MgGe2SnSe5 (P3m1)

MgGe2SnSe5 was derived from MgGe2SnTe5 (P3m1; itself made from Ge2Sb2Te5 by substitution) by replacing Te by Se.

How was it computed?
We optimised the atoms and lattice with plane-wave rev-vdW-DF2 in VASP, keeping the symmetry. For comparison we relaxed it with LDA (GPAW).

Computing times, on virtual CPUs of a shared server
Method | k-points | One run
rev-vdW-DF2 (VASP) | 10×10×2 | not given
LDA (GPAW) | 10×10×2 | 2.2 min on 2 CPUs
SCAN (VASP) | 10×10×2 | not given
One run is the wall time to compute the 9-atom cell from scratch, at fixed geometry with those k-points, plus any analysis of its bands, orbitals and charges, which differs between methods.

The density of states is a broadened average over interpolated bands, and can be 20% or more from the value at the Fermi level itself. The orbitals' densities at the program's own Fermi level add up to more than the rev-vdW-DF2 density of states. Two such values in three are over 10% too low, and some by half.

What does the calculation predict?
Method | Formation energy (eV/atom) | Volume per atom (Å³) | Density of states at E_F (states/eV per atom)
rev-vdW-DF2 | −0.442 | 23.67 | 0.21
LDA | −0.434 | 21.94 | 0.24

It has no band gap in rev-vdW-DF2, and the states at the Fermi level are mainly Se p.

Where are the atoms?
data_MgGe2SnSe5
_symmetry_space_group_name_H-M 'P3m1'
_symmetry_Int_Tables_number 156
_cell_length_a 3.996
_cell_length_b 3.996
_cell_length_c 15.407
_cell_angle_alpha 90
_cell_angle_beta 90
_cell_angle_gamma 120
loop_
_atom_site_label
_atom_site_fract_x
_atom_site_fract_y
_atom_site_fract_z
Mg1 0 0 0.6551
Ge1 0.3333 0.6667 0.8838
Ge2 0.6667 0.3333 0.1007
Sn1 0 0 0.3302
Se1 0 0 0.0085
Se2 0.6667 0.3333 0.7923
Se3 0.3333 0.6667 0.2156
Se4 0.3333 0.6667 0.5873
Se5 0.6667 0.3333 0.4266